Relaxed structures: LaScZn4

In LaScZn4, one Sc atom in 4 was replaced by Ti, Y or Zr. All runs used one cell of 24 atoms, in which the atoms and the lattice relaxed.

LaScZn4 (F-43m), relaxed in PBEsol:
{"group": "F-43m", "cell": {"a": 7.586}, "sites": [["La", "4a", 0, 0, 0], ["Sc", "4d", 0.25, 0.25, 0.75], ["Zn", "16e", 0.1242, 0.1242, 0.3758]]}

LaScZn4 (F-43m), relaxed in HSE06:
{"group": "F-43m", "cell": {"a": 7.749}, "sites": [["La", "4a", 0, 0, 0], ["Sc", "4d", 0.25, 0.25, 0.75], ["Zn", "16e", 0.1246, 0.1246, 0.3754]]}

Ti substituting for Sc in LaScZn4 (F-43m), 1 in 4, spin-polarized, relaxed in PBEsol:
{"group": "P-43m", "cell": {"a": 7.561}, "sites": [["La", "4e", 0.2503, 0.2503, 0.7497], ["Sc", "3d", 0, 0, 0.5], ["Ti", "1b", 0.5, 0.5, 0.5], ["Zn", "4e", 0.1264, 0.1264, 0.1264], ["Zn", "12i", 0.1284, 0.3753, 0.3753]]}

Ti substituting for Sc in LaScZn4 (F-43m), 1 in 4, spin-polarized, relaxed in r2SCAN (doubtful):
{"group": "P-43m", "cell": {"a": 7.647}, "sites": [["La", "4e", 0.2495, 0.2495, 0.7505], ["Sc", "3d", 0, 0, 0.5], ["Ti", "1b", 0.5, 0.5, 0.5], ["Zn", "4e", 0.1268, 0.1268, 0.1268], ["Zn", "12i", 0.1286, 0.3754, 0.3754]]}

Ti substituting for Sc in LaScZn4 (F-43m), 1 in 4, spin-polarized, relaxed in HSE06 (doubtful):
{"group": "P-43m", "cell": {"a": 7.736}, "sites": [["La", "4e", 0.2506, 0.2506, 0.7494], ["Sc", "3d", 0, 0, 0.5], ["Ti", "1b", 0.5, 0.5, 0.5], ["Zn", "4e", 0.1258, 0.1258, 0.1258], ["Zn", "12i", 0.1272, 0.3751, 0.3751]]}

Y substituting for Sc in LaScZn4 (F-43m), 1 in 4, relaxed in PBEsol:
{"group": "P-43m", "cell": {"a": 7.62}, "sites": [["La", "4e", 0.2493, 0.2493, 0.7507], ["Sc", "3d", 0, 0, 0.5], ["Y", "1b", 0.5, 0.5, 0.5], ["Zn", "4e", 0.1252, 0.1252, 0.1252], ["Zn", "12i", 0.1232, 0.3728, 0.3728]]}

Y substituting for Sc in LaScZn4 (F-43m), 1 in 4, relaxed in r2SCAN:
{"group": "P-43m", "cell": {"a": 7.701}, "sites": [["La", "4e", 0.2489, 0.2489, 0.7511], ["Sc", "3d", 0, 0, 0.5], ["Y", "1b", 0.5, 0.5, 0.5], ["Zn", "4e", 0.1252, 0.1252, 0.1252], ["Zn", "12i", 0.1234, 0.3729, 0.3729]]}

Y substituting for Sc in LaScZn4 (F-43m), 1 in 4, relaxed in HSE06:
{"group": "P-43m", "cell": {"a": 7.789}, "sites": [["La", "4e", 0.2486, 0.2486, 0.7514], ["Sc", "3d", 0, 0, 0.5], ["Y", "1b", 0.5, 0.5, 0.5], ["Zn", "4e", 0.1249, 0.1249, 0.1249], ["Zn", "12i", 0.1233, 0.3734, 0.3734]]}

Zr substituting for Sc in LaScZn4 (F-43m), 1 in 4, relaxed in PBEsol:
{"group": "P-43m", "cell": {"a": 7.579}, "sites": [["La", "4e", 0.2477, 0.2477, 0.7523], ["Sc", "3d", 0, 0, 0.5], ["Zn", "4e", 0.1267, 0.1267, 0.1267], ["Zn", "12i", 0.128, 0.3751, 0.3751], ["Zr", "1b", 0.5, 0.5, 0.5]]}

Zr substituting for Sc in LaScZn4 (F-43m), 1 in 4, relaxed in r2SCAN:
{"group": "P-43m", "cell": {"a": 7.657}, "sites": [["La", "4e", 0.2474, 0.2474, 0.7526], ["Sc", "3d", 0, 0, 0.5], ["Zn", "4e", 0.1267, 0.1267, 0.1267], ["Zn", "12i", 0.1281, 0.3749, 0.3749], ["Zr", "1b", 0.5, 0.5, 0.5]]}

Zr substituting for Sc in LaScZn4 (F-43m), 1 in 4, relaxed in HSE06:
{"group": "P-43m", "cell": {"a": 7.741}, "sites": [["La", "4e", 0.2466, 0.2466, 0.7534], ["Sc", "3d", 0, 0, 0.5], ["Zn", "4e", 0.1265, 0.1265, 0.1265], ["Zn", "12i", 0.1288, 0.3758, 0.3758], ["Zr", "1b", 0.5, 0.5, 0.5]]}
